Relaxed structures from a DFT study of In on Hf's site in HfO2 (P42/nmc)

They can include metastable forms and reference structures, such as a clean host or a free molecule. Learned potentials proposed many of the starting structures, and made any amorphous part.

A periodic cell (Hf47InO96, charge -3), relaxed in r2SCAN:
144
Lattice="0 -7.1528 10.4038 7.1528 -10.7293 0 7.1528 10.7293 0" pbc="T T T"
O 0.942 0.839 0.148
O 4.42 0.907 0.166
O 8.002 -6.275 0.303
O 4.508 -6.247 0.279
O 4.524 -2.683 0.295
O 8.084 -2.676 0.337
O 11.522 -2.683 0.346
O 8.067 0.917 0.302
O 11.565 0.927 0.306
O 4.472 4.458 0.306
O 8.002 4.504 0.282
O 8.014 8.055 0.269
Hf 8.004 -8.126 1.244
Hf 4.471 -4.462 1.309
Hf 8.055 -4.488 1.339
Hf 11.597 -4.475 1.343
Hf 0.828 -0.875 1.299
Hf 8.084 -0.877 1.325
Hf 11.571 -0.869 1.304
Hf 4.497 -0.848 1.273
Hf 4.505 2.642 1.292
Hf 8.066 2.713 1.299
Hf 11.605 2.712 1.318
Hf 8.032 6.277 1.318
O 9.815 -7.882 2.215
O 2.668 -1.053 2.207
O 6.227 -7.831 2.256
O 2.678 -4.382 2.288
O 6.247 -4.444 2.296
O 6.301 -1.084 2.269
O 13.342 -1.117 2.261
O 9.832 2.679 2.311
O 6.297 2.899 2.257
O 6.251 6.258 2.296
O 9.829 -4.553 2.36
O 9.835 -0.834 2.36
O 7.733 -9.848 2.61
O 4.758 0.896 2.629
O 4.407 -6.164 2.872
O 8.013 -6.187 2.942
O 8.117 -2.772 2.928
O 11.549 -2.801 2.935
O 0.86 -2.703 2.914
O 4.482 -2.69 2.94
O 8.03 0.908 2.873
O 11.647 0.909 2.873
O 8.108 4.575 2.876
O 4.484 4.489 2.956
Hf 9.815 -6.342 3.814
Hf 2.667 -2.598 3.808
Hf 6.223 -9.838 3.931
Hf 6.217 -6.253 3.895
Hf 2.679 -6.152 3.94
Hf 6.287 -2.682 3.893
Hf 13.366 -2.687 3.902
In 2.679 0.895 3.92
Hf 6.292 0.874 3.918
Hf 9.838 0.872 3.947
Hf 6.294 4.463 3.902
Hf 9.833 -2.819 4.007
O 5.957 -11.618 4.833
O 5.965 -8.056 4.824
O 6.59 -0.893 4.837
O 6.582 2.655 4.815
O 6.271 -4.467 4.892
O 13.412 -4.471 4.889
O 2.69 -4.304 4.921
O 9.848 -0.973 4.899
O 9.846 2.755 4.865
O 9.859 -4.664 4.984
O 9.857 -7.743 5.272
O 2.697 -1.2 5.267
O 7.756 -13.335 5.538
O 4.285 -9.836 5.535
O 4.407 -6.163 5.472
O 8.161 -2.789 5.544
O 11.547 -2.78 5.542
O 8.272 0.886 5.538
O 8.134 4.563 5.469
O 7.755 -9.844 5.594
O 11.985 -6.354 5.584
O 7.746 -6.348 5.554
O 4.803 -2.601 5.563
O 4.771 0.882 5.587
Hf 4.468 -7.995 6.437
Hf 8.081 2.726 6.426
Hf 8.048 -4.573 6.509
Hf 11.652 -4.567 6.51
Hf 0.896 -4.392 6.477
Hf 4.505 -4.388 6.48
Hf 8.077 -0.933 6.469
Hf 11.626 -0.926 6.467
Hf 8.113 -11.616 6.6
Hf 8.111 -8.074 6.599
Hf 11.575 -8.078 6.602
Hf 4.427 -0.881 6.602
O 6.244 -11.689 7.502
O 2.696 -8.037 7.488
O 6.233 -8.043 7.493
O 9.844 -4.565 7.536
O 6.268 -4.486 7.525
O 13.436 -4.492 7.522
O 2.7 -4.422 7.479
O 9.855 -0.969 7.525
O 6.298 -0.92 7.507
O 6.316 2.666 7.495
O 9.847 -11.509 7.699
O 9.84 -8.181 7.693
O 0.918 -6.251 8.011
O 4.476 -6.249 8.021
O 8.086 -13.385 8.105
O 4.477 -9.882 8.09
O 8.069 -6.317 8.113
O 11.618 -6.324 8.12
O 11.634 -2.757 8.117
O 8.057 -2.723 8.114
O 4.46 -2.65 8.118
O 8.086 0.852 8.085
O 8.021 -9.85 8.165
O 4.507 0.893 8.168
Hf 2.698 -6.287 9.046
Hf 13.474 -6.278 9.039
Hf 6.27 -13.407 9.114
Hf 2.706 -9.841 9.082
Hf 6.224 -9.827 9.121
Hf 6.229 -6.258 9.057
Hf 6.281 -2.663 9.12
Hf 9.851 -2.65 9.077
Hf 6.329 0.9 9.088
Hf 9.842 -9.843 9.207
Hf 9.844 -6.226 9.175
Hf 2.694 -2.695 9.171
O 6.29 -15.249 10.088
O 6.284 -11.617 10.101
O 2.746 -8.069 10.052
O 6.257 -8.017 10.1
O 13.368 -8.033 10.099
O 2.638 -4.494 10.071
O 6.252 -4.487 10.092
O 9.812 -4.421 10.127
O 6.218 -0.871 10.106
O 9.85 -0.889 10.117
O 9.812 -11.663 10.216
O 9.824 -8.017 10.195

A periodic cell (Hf47InO96, charge -2, atomic moments summing to 0.8 μB), relaxed in r2SCAN:
144
Lattice="0 -7.1528 10.4038 7.1528 -10.7293 0 7.1528 10.7293 0" pbc="T T T"
O 0.927 0.88 0.21
O 4.444 0.895 0.213
O 4.484 -6.252 0.282
O 8.024 -6.264 0.295
O 4.5 -2.68 0.283
O 8.068 -2.681 0.309
O 11.595 -2.686 0.31
O 8.069 0.901 0.297
O 11.602 0.904 0.297
O 4.486 4.464 0.292
O 8.037 4.485 0.283
O 8.028 8.052 0.28
Hf 8.031 -8.081 1.285
Hf 4.473 -4.464 1.3
Hf 8.06 -4.478 1.316
Hf 11.612 -4.48 1.321
Hf 0.874 -0.871 1.292
Hf 4.486 -0.87 1.288
Hf 8.07 -0.89 1.314
Hf 11.602 -0.891 1.306
Hf 4.487 2.65 1.292
Hf 8.058 2.7 1.297
Hf 11.614 2.696 1.302
Hf 8.047 6.271 1.305
O 6.239 -7.923 2.284
O 9.836 -7.933 2.267
O 6.26 -4.467 2.294
O 9.835 -4.489 2.33
O 2.684 -4.45 2.288
O 2.68 -1.006 2.261
O 6.281 -1.013 2.286
O 13.387 -1.012 2.285
O 9.838 -0.869 2.331
O 9.835 2.666 2.299
O 6.279 2.801 2.284
O 6.26 6.26 2.295
O 7.894 -9.836 2.728
O 4.622 0.894 2.731
O 4.44 -6.212 2.882
O 8.039 -6.223 2.915
O 0.885 -2.712 2.908
O 4.479 -2.71 2.904
O 8.081 -2.726 2.908
O 11.592 -2.733 2.908
O 8.032 0.89 2.883
O 11.64 0.899 2.882
O 4.481 4.504 2.917
O 8.079 4.516 2.88
Hf 6.253 -9.837 3.905
Hf 6.242 -6.256 3.888
Hf 9.833 -6.314 3.87
Hf 2.681 -6.192 3.919
Hf 9.837 -2.753 3.949
Hf 6.271 -2.683 3.89
Hf 13.399 -2.682 3.895
Hf 2.685 -2.621 3.864
In 2.682 0.897 3.881
Hf 6.264 0.892 3.904
Hf 9.835 0.887 3.923
Hf 6.278 4.472 3.893
O 6.09 -11.62 4.872
O 6.107 -8.048 4.873
O 9.838 -4.568 4.944
O 6.257 -4.469 4.897
O 13.414 -4.469 4.898
O 2.683 -4.377 4.912
O 6.414 -0.895 4.878
O 9.842 -0.935 4.895
O 6.434 2.678 4.865
O 9.829 2.724 4.873
O 9.834 -7.93 5.092
O 2.687 -1.008 5.088
O 7.895 -13.369 5.509
O 4.35 -9.831 5.511
O 7.864 -9.837 5.53
O 7.897 -6.293 5.511
O 11.784 -6.299 5.516
O 4.422 -6.21 5.479
O 8.103 -2.732 5.513
O 11.569 -2.734 5.514
O 4.617 -2.645 5.504
O 4.656 0.897 5.531
O 8.171 0.89 5.512
O 8.1 4.525 5.479
Hf 8.08 -11.608 6.541
Hf 8.077 -8.062 6.529
Hf 11.587 -8.062 6.543
Hf 4.47 -8.021 6.461
Hf 8.046 -4.516 6.504
Hf 11.629 -4.516 6.502
Hf 0.888 -4.428 6.487
Hf 4.481 -4.431 6.485
Hf 4.445 -0.88 6.529
Hf 8.05 -0.912 6.476
Hf 11.62 -0.909 6.473
Hf 8.055 2.707 6.455
O 6.248 -11.644 7.499
O 2.685 -8.026 7.49
O 6.247 -8.032 7.499
O 6.258 -4.467 7.511
O 9.838 -4.495 7.518
O 13.415 -4.474 7.512
O 2.685 -4.447 7.492
O 6.27 -0.903 7.505
O 9.836 -0.922 7.51
O 6.276 2.699 7.492
O 9.844 -11.556 7.601
O 9.826 -8.103 7.603
O 8.065 -13.394 8.1
O 4.468 -9.84 8.085
O 8.034 -9.842 8.125
O 8.059 -6.263 8.101
O 11.609 -6.28 8.103
O 0.898 -6.247 8.05
O 4.473 -6.245 8.052
O 4.46 -2.67 8.099
O 8.046 -2.695 8.101
O 11.628 -2.701 8.102
O 4.482 0.909 8.125
O 8.054 0.893 8.087
Hf 6.263 -13.407 9.106
Hf 2.684 -9.833 9.085
Hf 6.233 -9.831 9.106
Hf 9.835 -9.841 9.146
Hf 2.684 -6.27 9.067
Hf 6.242 -6.262 9.071
Hf 13.431 -6.266 9.066
Hf 9.833 -6.248 9.143
Hf 2.688 -2.691 9.135
Hf 6.262 -2.676 9.106
Hf 9.838 -2.663 9.083
Hf 6.285 0.896 9.1
O 6.268 -15.219 10.096
O 6.265 -11.619 10.099
O 2.697 -8.056 10.079
O 6.262 -8.031 10.1
O 13.399 -8.035 10.099
O 2.674 -4.479 10.091
O 6.265 -4.484 10.098
O 9.831 -4.447 10.111
O 6.251 -0.887 10.1
O 9.841 -0.884 10.104
O 9.831 -11.643 10.161
O 9.837 -8.039 10.154

A periodic cell (Hf19InO40, charge +1), relaxed in HSE06:
60
Lattice="3.5764 7.1528 -5.2019 3.5764 7.1528 5.2019 7.1528 -3.5764 -5.2019" pbc="T T T"
O 9.696 2.652 -7.967
O 8.025 4.45 -7.507
Hf 6.242 4.351 -6.515
Hf 9.863 4.415 -6.47
O 6.245 6.259 -5.509
O 6.284 2.623 -5.423
O 9.849 2.638 -5.399
O 9.825 6.232 -5.429
O 13.382 9.787 -5.411
O 8.064 8.017 -5.003
O 8.057 0.841 -4.893
O 4.494 4.437 -4.931
O 8.065 4.431 -4.929
O 11.598 7.997 -4.884
O 6.258 6.302 -4.077
Hf 8.053 -0.968 -3.894
Hf 4.579 2.632 -3.929
Hf 8.063 2.625 -3.905
Hf 4.179 6.242 -3.914
Hf 8.34 6.22 -3.91
Hf 7.97 9.751 -3.898
Hf 11.773 6.222 -3.835
Hf 11.512 9.775 -3.838
O 6.31 -0.968 -2.8
O 2.83 2.745 -2.772
O 6.299 2.764 -2.792
O 9.798 2.867 -2.828
O 9.987 6.218 -2.775
O 9.74 9.82 -2.782
O 6.242 9.873 -2.818
O 4.553 0.889 -2.378
O 4.499 7.841 -2.388
O 8.026 7.862 -2.413
O 8.072 0.95 -2.297
O 4.574 4.766 -2.281
O 7.955 4.794 -2.272
O 11.628 8.024 -2.274
O 8.013 11.708 -2.303
Hf 2.792 0.971 -1.356
Hf 6.302 0.857 -1.271
Hf 2.727 4.483 -1.26
Hf 9.869 4.461 -1.301
Hf 9.8 7.954 -1.27
Hf 6.275 4.394 -1.163
In 6.257 8.042 -1.231
Hf 6.266 11.553 -1.246
O 6.268 2.617 -0.179
O 2.687 2.654 -0.209
O 6.247 6.215 -0.212
O 9.793 6.221 -0.205
O 6.274 9.83 -0.144
O 0.787 0.873 0.228
O 4.466 4.411 0.315
O 8.027 4.401 0.313
O 4.38 8.043 0.323
O 8.137 8.019 0.285
Hf 8.072 6.207 1.324
Hf 4.49 6.251 1.341
O 6.292 6.27 2.407
O 4.569 8.079 2.886

A periodic cell (Hf19InO40, net moment 1 μB), relaxed in HSE06:
60
Lattice="3.5764 7.1528 -5.2019 3.5764 7.1528 5.2019 7.1528 -3.5764 -5.2019" pbc="T T T"
O 9.828 2.624 -8.063
O 8.087 4.49 -7.571
Hf 6.285 4.482 -6.534
Hf 9.825 4.511 -6.449
O 6.327 2.689 -5.54
O 9.767 2.693 -5.501
O 6.196 6.264 -5.464
O 9.815 6.332 -5.478
O 13.514 9.832 -5.468
O 8.041 0.944 -4.972
O 4.485 4.369 -4.98
O 8.057 4.532 -4.974
O 7.996 8.077 -4.984
O 11.636 8.086 -4.972
O 4.52 8.025 -4.454
Hf 8.072 -0.749 -3.854
Hf 4.437 2.601 -3.911
Hf 8.035 2.746 -3.947
Hf 4.463 6.065 -3.881
Hf 8.032 6.314 -3.911
Hf 11.615 6.306 -3.933
Hf 11.646 9.849 -3.909
Hf 8.066 9.852 -3.925
O 6.26 -0.828 -2.863
O 2.652 2.621 -2.874
O 6.244 2.648 -2.923
O 9.812 2.704 -2.895
O 6.255 6.14 -2.877
O 9.822 6.163 -2.886
O 9.85 9.914 -2.918
O 6.313 9.984 -2.887
O 4.478 0.92 -2.37
O 8.065 0.908 -2.351
O 4.432 4.424 -2.355
O 7.998 4.414 -2.368
O 8.105 8.037 -2.423
O 11.591 8.015 -2.381
O 4.471 8.095 -2.309
O 8.081 11.71 -2.344
Hf 6.278 0.937 -1.351
Hf 9.75 4.434 -1.359
Hf 2.755 0.896 -1.309
Hf 2.631 4.482 -1.294
Hf 6.22 4.511 -1.316
In 6.323 8.028 -1.32
Hf 9.841 8.008 -1.286
Hf 6.296 11.59 -1.316
O 2.576 2.671 -0.279
O 6.228 2.708 -0.3
O 9.966 6.198 -0.287
O 6.24 6.246 -0.213
O 6.23 9.814 -0.233
O 4.404 4.487 0.246
O 8.088 4.461 0.219
O 8.194 8.002 0.252
O 4.3 8.054 0.372
Hf 8.073 6.226 1.291
Hf 4.491 6.259 1.341
O 6.312 6.278 2.336
O 4.479 7.944 3.087

A periodic cell (Hf19InO40, charge -1), relaxed in HSE06:
60
Lattice="3.5764 7.1528 -5.2019 3.5764 7.1528 5.2019 7.1528 -3.5764 -5.2019" pbc="T T T"
O 9.832 2.657 -8.083
O 8.076 4.492 -7.527
Hf 6.29 4.469 -6.486
Hf 9.87 4.48 -6.494
O 6.313 2.676 -5.498
O 9.783 2.686 -5.496
O 6.286 6.274 -5.479
O 9.803 6.28 -5.496
O 13.431 9.798 -5.478
O 8.056 0.883 -4.92
O 4.53 4.455 -4.923
O 8.037 4.483 -4.916
O 8.049 8.072 -4.947
O 11.58 8.051 -4.925
Hf 8.056 -0.919 -3.918
Hf 4.446 2.671 -3.896
Hf 8.046 2.683 -3.904
Hf 4.471 6.245 -3.902
Hf 8.041 6.285 -3.917
Hf 11.612 6.26 -3.907
Hf 8.053 9.845 -3.9
Hf 11.626 9.831 -3.902
O 6.274 -0.853 -2.884
O 2.659 2.675 -2.865
O 6.246 2.686 -2.888
O 9.846 2.68 -2.888
O 6.26 6.136 -2.907
O 9.823 6.225 -2.882
O 9.843 9.879 -2.883
O 6.263 9.965 -2.911
O 4.467 8.046 -2.384
O 8.059 8.056 -2.384
O 4.464 0.919 -2.33
O 8.043 0.947 -2.311
O 4.442 4.441 -2.313
O 8.053 4.418 -2.308
O 11.599 8.042 -2.33
O 8.077 11.661 -2.312
Hf 2.681 0.893 -1.309
Hf 6.258 0.923 -1.311
Hf 9.837 4.436 -1.306
Hf 2.654 4.47 -1.284
Hf 6.248 4.496 -1.33
In 6.263 8.042 -1.295
Hf 9.808 8.031 -1.288
Hf 6.269 11.593 -1.33
O 2.656 2.668 -0.28
O 6.248 2.715 -0.277
O 9.877 6.234 -0.295
O 6.264 6.234 -0.221
O 6.262 9.852 -0.225
O 0.895 0.868 0.256
O 4.416 4.482 0.277
O 8.101 4.462 0.28
O 4.356 8.049 0.299
O 8.166 8.04 0.3
Hf 8.057 6.25 1.299
Hf 4.494 6.265 1.31
O 6.281 6.272 2.339
O 4.477 8.025 2.872

A periodic cell (Hf19InO40, charge -2, net moment 1 μB), relaxed in HSE06:
60
Lattice="3.5764 7.1528 -5.2019 3.5764 7.1528 5.2019 7.1528 -3.5764 -5.2019" pbc="T T T"
O 9.798 2.49 -8.102
O 8.145 4.541 -7.533
Hf 6.338 4.476 -6.46
Hf 9.861 4.495 -6.431
O 6.422 2.663 -5.532
O 9.677 2.697 -5.531
O 6.347 6.294 -5.471
O 9.77 6.305 -5.502
O 13.475 9.736 -5.471
O 8.042 8.118 -4.987
O 8.068 0.851 -4.886
O 4.671 4.44 -4.914
O 8.032 4.51 -4.887
O 11.425 8.075 -4.897
Hf 8.055 -0.989 -3.95
Hf 8.042 6.348 -3.95
Hf 4.384 2.672 -3.87
Hf 8.049 2.68 -3.9
Hf 4.442 6.219 -3.9
Hf 11.591 6.279 -3.902
Hf 11.624 9.833 -3.911
Hf 8.078 9.867 -3.902
O 6.295 -0.692 -2.897
O 6.214 2.665 -2.915
O 9.884 2.699 -2.914
O 6.265 6.12 -2.905
O 9.803 6.056 -2.896
O 6.255 9.973 -2.904
O 9.873 10.027 -2.9
O 2.619 2.672 -2.822
O 4.306 8.026 -2.486
O 8.215 8.066 -2.484
O 4.437 0.968 -2.342
O 8.068 1.066 -2.267
O 8.031 4.3 -2.269
O 4.421 4.411 -2.311
O 11.53 7.973 -2.329
O 8.102 11.682 -2.311
Hf 6.231 4.492 -1.371
Hf 6.291 11.598 -1.369
Hf 2.686 0.892 -1.304
Hf 6.253 0.967 -1.339
Hf 9.844 4.394 -1.341
Hf 2.608 4.461 -1.259
In 6.261 8.045 -1.299
Hf 9.813 8.017 -1.231
O 2.602 2.643 -0.267
O 6.201 2.779 -0.27
O 9.906 6.207 -0.298
O 6.28 6.09 -0.124
O 6.243 10 -0.124
O 0.906 0.818 0.213
O 8.249 4.439 0.303
O 4.275 4.497 0.289
O 4.336 8.042 0.296
O 8.186 8.049 0.296
Hf 8.084 6.235 1.298
Hf 4.56 6.266 1.33
O 6.324 6.268 2.379
O 4.51 7.975 2.859

A periodic cell (Hf19InO40, charge -3), relaxed in HSE06:
60
Lattice="3.5764 7.1528 -5.2019 3.5764 7.1528 5.2019 7.1528 -3.5764 -5.2019" pbc="T T T"
O 9.77 2.353 -8.143
O 8.185 4.58 -7.522
Hf 6.37 4.482 -6.449
Hf 9.85 4.518 -6.372
O 6.51 2.662 -5.585
O 9.587 2.697 -5.583
O 6.425 6.295 -5.486
O 9.712 6.345 -5.501
O 13.512 9.695 -5.482
O 7.99 8.175 -5.009
O 4.763 4.422 -4.91
O 11.29 8.099 -4.855
O 8.043 0.834 -4.847
O 8.055 4.525 -4.849
Hf 8.049 -1.045 -3.971
Hf 8.047 6.404 -3.97
Hf 8.049 2.679 -3.898
Hf 4.406 6.189 -3.905
Hf 11.561 6.311 -3.888
Hf 11.625 9.833 -3.91
Hf 8.112 9.9 -3.907
Hf 4.33 2.681 -3.845
O 6.199 2.689 -2.953
O 9.9 2.676 -2.952
O 6.264 6.04 -2.954
O 6.256 10.053 -2.952
O 6.316 -0.598 -2.903
O 9.781 5.961 -2.902
O 9.901 10.162 -2.943
O 2.566 2.621 -2.801
O 4.128 7.989 -2.583
O 8.392 8.104 -2.582
O 4.436 1.041 -2.329
O 4.38 4.355 -2.312
O 11.489 7.933 -2.317
O 8.142 11.74 -2.311
O 8.07 1.154 -2.211
O 8.03 4.212 -2.214
Hf 6.248 0.999 -1.355
Hf 9.851 4.361 -1.357
Hf 6.206 4.484 -1.435
Hf 6.317 11.605 -1.433
Hf 2.685 0.892 -1.305
In 6.26 8.045 -1.306
Hf 2.575 4.454 -1.247
Hf 9.823 7.993 -1.171
O 2.528 2.642 -0.28
O 6.165 2.818 -0.28
O 9.963 6.166 -0.298
O 6.319 5.918 -0.026
O 6.205 10.173 -0.025
O 0.959 0.76 0.192
O 8.383 4.413 0.344
O 4.184 4.518 0.292
O 4.257 8.041 0.341
O 8.262 8.049 0.342
Hf 8.115 6.201 1.309
Hf 4.616 6.258 1.357
O 6.381 6.321 2.399
O 4.511 7.905 2.87

A periodic cell (Hf19InO40, net moment 1 μB), relaxed in HSE06:
60
Lattice="3.5764 7.1528 -5.2019 3.5764 7.1528 5.2019 7.1528 -3.5764 -5.2019" pbc="T T T"
O 9.818 2.674 -8.086
O 8.066 4.474 -7.575
Hf 9.84 4.478 -6.567
Hf 6.298 4.459 -6.505
O 6.295 2.684 -5.48
O 9.858 2.722 -5.479
O 6.234 6.235 -5.464
O 9.831 6.253 -5.499
O 13.393 9.838 -5.48
O 8.039 4.467 -4.965
O 8.049 8.022 -4.977
O 8.092 0.902 -4.93
O 4.408 4.423 -4.932
O 11.583 8.098 -4.931
Hf 8.08 -0.909 -3.906
Hf 4.471 2.661 -3.877
Hf 8.057 2.692 -3.902
Hf 4.472 6.235 -3.898
Hf 8.073 6.238 -3.918
Hf 11.663 6.384 -3.854
Hf 8.069 9.783 -3.925
Hf 11.625 9.903 -3.931
O 6.266 -0.874 -2.895
O 6.257 2.695 -2.876
O 9.839 2.662 -2.874
O 6.281 6.162 -2.902
O 9.853 6.189 -2.889
O 6.297 9.937 -2.883
O 9.848 9.884 -2.881
O 2.696 2.704 -2.826
O 4.468 0.907 -2.355
O 4.467 8.049 -2.37
O 8.119 8.036 -2.425
O 8.04 0.908 -2.322
O 8.064 4.438 -2.344
O 4.464 4.486 -2.313
O 11.618 8.014 -2.334
O 8.072 11.698 -2.308
In 6.319 8.042 -1.389
Hf 2.683 0.869 -1.29
Hf 6.259 0.905 -1.312
Hf 2.691 4.469 -1.265
Hf 6.269 4.516 -1.323
Hf 9.866 4.466 -1.33
Hf 9.834 8.048 -1.286
Hf 6.254 11.604 -1.307
O 2.669 2.654 -0.26
O 6.232 2.706 -0.286
O 9.885 6.253 -0.291
O 6.159 6.295 -0.207
O 6.124 9.785 -0.2
O 8.02 4.521 0.233
O 0.899 0.873 0.267
O 4.417 4.439 0.283
O 4.337 8.064 0.339
O 8.143 8.059 0.258
Hf 8.065 6.296 1.288
Hf 4.519 6.155 1.365
O 6.31 6.248 2.359
O 4.501 7.999 2.873

A periodic cell (Hf19InO40, charge +1), relaxed in DD-RSH-CAM:
60
Lattice="3.5764 7.1528 -5.2019 3.5764 7.1528 5.2019 7.1528 -3.5764 -5.2019" pbc="T T T"
O 9.697 2.65 -7.973
O 8.025 4.448 -7.502
Hf 6.242 4.348 -6.516
Hf 9.862 4.414 -6.47
O 6.247 6.259 -5.509
O 6.28 2.624 -5.427
O 9.848 2.638 -5.405
O 9.822 6.232 -5.431
O 13.387 9.788 -5.413
O 8.068 8.019 -4.999
O 8.058 0.842 -4.886
O 4.49 4.436 -4.929
O 8.069 4.429 -4.925
O 11.597 7.998 -4.878
O 6.258 6.299 -4.095
Hf 8.052 -0.966 -3.892
Hf 4.578 2.634 -3.927
Hf 8.065 2.627 -3.902
Hf 4.18 6.243 -3.915
Hf 8.34 6.22 -3.912
Hf 7.969 9.753 -3.899
Hf 11.771 6.221 -3.834
Hf 11.512 9.777 -3.837
O 6.308 -0.967 -2.804
O 2.827 2.74 -2.775
O 6.299 2.761 -2.798
O 9.803 2.865 -2.831
O 9.986 6.217 -2.78
O 9.74 9.822 -2.785
O 6.243 9.874 -2.822
O 4.552 0.891 -2.372
O 4.497 7.841 -2.384
O 8.027 7.861 -2.408
O 8.072 0.949 -2.288
O 4.571 4.759 -2.28
O 7.957 4.787 -2.272
O 11.627 8.024 -2.268
O 8.016 11.706 -2.299
Hf 2.792 0.973 -1.357
Hf 6.301 0.858 -1.269
Hf 2.725 4.483 -1.26
Hf 9.873 4.462 -1.303
Hf 9.798 7.954 -1.27
Hf 6.276 4.395 -1.162
In 6.255 8.045 -1.228
Hf 6.267 11.554 -1.245
O 6.27 2.618 -0.183
O 2.69 2.654 -0.212
O 6.248 6.214 -0.219
O 9.792 6.221 -0.21
O 6.271 9.831 -0.147
O 0.783 0.875 0.233
O 4.468 4.412 0.319
O 8.023 4.402 0.318
O 4.383 8.042 0.326
O 8.136 8.019 0.289
Hf 8.072 6.209 1.324
Hf 4.49 6.25 1.34
O 6.292 6.272 2.4
O 4.569 8.081 2.89

A periodic cell (Hf19InO40, net moment 1 μB), relaxed in DD-RSH-CAM:
60
Lattice="3.5764 7.1528 -5.2019 3.5764 7.1528 5.2019 7.1528 -3.5764 -5.2019" pbc="T T T"
O 9.825 2.614 -8.068
O 8.091 4.492 -7.567
Hf 6.287 4.483 -6.533
Hf 9.834 4.51 -6.452
O 6.328 2.69 -5.545
O 9.766 2.693 -5.505
O 6.196 6.267 -5.468
O 9.817 6.332 -5.483
O 13.516 9.833 -5.472
O 8.04 0.945 -4.966
O 4.486 4.369 -4.973
O 8.059 4.533 -4.972
O 7.995 8.077 -4.982
O 11.635 8.087 -4.967
O 4.516 8.025 -4.449
Hf 4.438 2.6 -3.913
Hf 8.036 2.749 -3.95
Hf 4.462 6.06 -3.874
Hf 8.032 6.314 -3.912
Hf 11.616 6.306 -3.933
Hf 11.646 9.849 -3.908
Hf 8.066 9.851 -3.924
Hf 8.072 -0.744 -3.847
O 6.259 -0.821 -2.868
O 2.654 2.619 -2.878
O 6.245 2.647 -2.928
O 9.811 2.706 -2.898
O 6.255 6.136 -2.881
O 9.821 6.163 -2.89
O 9.85 9.916 -2.923
O 6.314 9.988 -2.89
O 4.48 0.922 -2.369
O 7.997 4.413 -2.365
O 8.102 8.035 -2.418
O 11.589 8.013 -2.375
O 8.066 0.907 -2.347
O 4.432 4.425 -2.35
O 4.469 8.096 -2.315
O 8.082 11.71 -2.339
Hf 6.279 0.937 -1.352
Hf 9.748 4.434 -1.363
Hf 2.76 0.897 -1.314
Hf 2.629 4.481 -1.292
Hf 6.221 4.512 -1.316
In 6.314 8.028 -1.323
Hf 9.838 8.008 -1.284
Hf 6.298 11.59 -1.314
O 2.573 2.668 -0.282
O 6.226 2.709 -0.305
O 9.966 6.197 -0.29
O 6.241 6.244 -0.218
O 6.231 9.815 -0.237
O 8.09 4.459 0.223
O 4.404 4.486 0.25
O 8.191 8.001 0.254
O 4.3 8.053 0.384
Hf 8.073 6.225 1.29
Hf 4.491 6.257 1.342
O 6.314 6.279 2.332
O 4.48 7.943 3.098

A periodic cell (Hf19InO40, charge -1), relaxed in DD-RSH-CAM:
60
Lattice="3.5764 7.1528 -5.2019 3.5764 7.1528 5.2019 7.1528 -3.5764 -5.2019" pbc="T T T"
O 9.832 2.655 -8.089
O 8.076 4.493 -7.522
Hf 6.29 4.469 -6.485
Hf 9.87 4.48 -6.494
O 6.314 2.677 -5.502
O 9.783 2.685 -5.501
O 6.287 6.274 -5.483
O 9.803 6.28 -5.501
O 13.432 9.797 -5.483
O 8.057 0.883 -4.916
O 4.531 4.456 -4.918
O 8.036 4.483 -4.911
O 8.049 8.072 -4.943
O 11.578 8.051 -4.92
Hf 8.056 -0.919 -3.918
Hf 4.446 2.672 -3.896
Hf 8.046 2.683 -3.904
Hf 4.471 6.246 -3.902
Hf 8.042 6.284 -3.918
Hf 11.613 6.26 -3.908
Hf 8.053 9.845 -3.9
Hf 11.626 9.831 -3.902
O 6.274 -0.852 -2.889
O 2.659 2.673 -2.869
O 6.246 2.686 -2.893
O 9.846 2.68 -2.892
O 6.26 6.137 -2.91
O 9.823 6.225 -2.888
O 9.843 9.881 -2.889
O 6.263 9.965 -2.914
O 4.465 8.047 -2.38
O 8.061 8.055 -2.379
O 4.464 0.92 -2.326
O 8.043 0.947 -2.307
O 4.442 4.441 -2.309
O 8.053 4.418 -2.304
O 11.599 8.042 -2.324
O 8.077 11.66 -2.307
Hf 2.681 0.893 -1.309
Hf 6.257 0.923 -1.311
Hf 9.838 4.436 -1.306
Hf 2.654 4.47 -1.284
Hf 6.248 4.496 -1.331
In 6.263 8.042 -1.294
Hf 9.808 8.032 -1.287
Hf 6.269 11.593 -1.332
O 2.655 2.667 -0.284
O 6.247 2.715 -0.282
O 9.877 6.234 -0.299
O 6.263 6.232 -0.226
O 6.262 9.854 -0.229
O 0.896 0.868 0.26
O 4.415 4.482 0.283
O 8.103 4.462 0.286
O 4.357 8.049 0.303
O 8.165 8.04 0.303
Hf 8.057 6.25 1.299
Hf 4.494 6.264 1.31
O 6.281 6.274 2.335
O 4.477 8.024 2.876
